Relaxed structures: TiSiC2

In TiSiC2, one Ti atom in 8 was replaced by Sc, Hf or Ta. All runs used one cell of 32 atoms, in which the atoms and the lattice relaxed.

Sc substituting for Ti in TiSiC2 (P63mc), 1 in 8, spin-polarized, relaxed in PBEsol (Quantum ESPRESSO):
{"group": "P3m1", "cell": {"a": 6.358, "c": 10.717}, "sites": [["C", "1a", 0, 0, 0.7303], ["C", "1b", "1/3", "2/3", 0.2459], ["C", "1c", "2/3", "1/3", 0.0115], ["C", "1c", "2/3", "1/3", 0.5097], ["C", "3d", 0.0007, 0.5004, 0.7408], ["C", "3d", 0.1666, 0.3333, 0.508], ["C", "3d", 0.1759, 0.3518, 0.0146], ["C", "3d", 0.3332, 0.1666, 0.2428], ["Sc", "1a", 0, 0, 0.9339], ["Si", "1c", "2/3", "1/3", 0.1893], ["Si", "1c", "2/3", "1/3", 0.688], ["Si", "3d", 0.1676, 0.3352, 0.1905], ["Si", "3d", 0.1676, 0.3352, 0.6856], ["Ti", "1b", "1/3", "2/3", 0.4362], ["Ti", "3d", 0.0009, 0.5004, 0.9365], ["Ti", "3d", 0.3338, 0.1669, 0.4354]]}

Hf substituting for Ti in TiSiC2 (P63mc), 1 in 8, relaxed in PBEsol (Quantum ESPRESSO):
{"group": "P3m1", "cell": {"a": 6.367, "c": 10.708}, "sites": [["C", "1a", 0, 0, 0.7336], ["C", "1b", "1/3", "2/3", 0.2453], ["C", "1c", "2/3", "1/3", 0.0098], ["C", "1c", "2/3", "1/3", 0.5098], ["C", "3d", 0.0007, 0.5003, 0.7413], ["C", "3d", 0.1666, 0.3333, 0.5077], ["C", "3d", 0.174, 0.348, 0.014], ["C", "3d", 0.3335, 0.1668, 0.2424], ["Hf", "1a", 0, 0, 0.9351], ["Si", "1c", "2/3", "1/3", 0.1883], ["Si", "1c", "2/3", "1/3", 0.6882], ["Si", "3d", 0.1673, 0.3347, 0.6853], ["Si", "3d", 0.1677, 0.3353, 0.1911], ["Ti", "1b", "1/3", "2/3", 0.4363], ["Ti", "3d", 0.0013, 0.5007, 0.9364], ["Ti", "3d", 0.334, 0.167, 0.4357]]}

Ta substituting for Ti in TiSiC2 (P63mc), 1 in 8, relaxed in PBEsol (Quantum ESPRESSO):
{"group": "P3m1", "cell": {"a": 6.346, "c": 10.684}, "sites": [["C", "1a", 0, 0, 0.7391], ["C", "1b", "1/3", "2/3", 0.2421], ["C", "1c", "2/3", "1/3", 0.0093], ["C", "1c", "2/3", "1/3", 0.5102], ["C", "3d", 0, 0.5, 0.7419], ["C", "3d", 0.1668, 0.3336, 0.5091], ["C", "3d", 0.1671, 0.3341, 0.0113], ["C", "3d", 0.3337, 0.1668, 0.2419], ["Si", "1c", "2/3", "1/3", 0.1885], ["Si", "1c", "2/3", "1/3", 0.6878], ["Si", "3d", 0.1669, 0.3337, 0.191], ["Si", "3d", 0.168, 0.336, 0.6861], ["Ta", "1a", 0, 0, 0.9344], ["Ti", "1b", "1/3", "2/3", 0.4363], ["Ti", "3d", 0.334, 0.167, 0.4366], ["Ti", "3d", 0.5007, 0.0015, 0.9355]]}
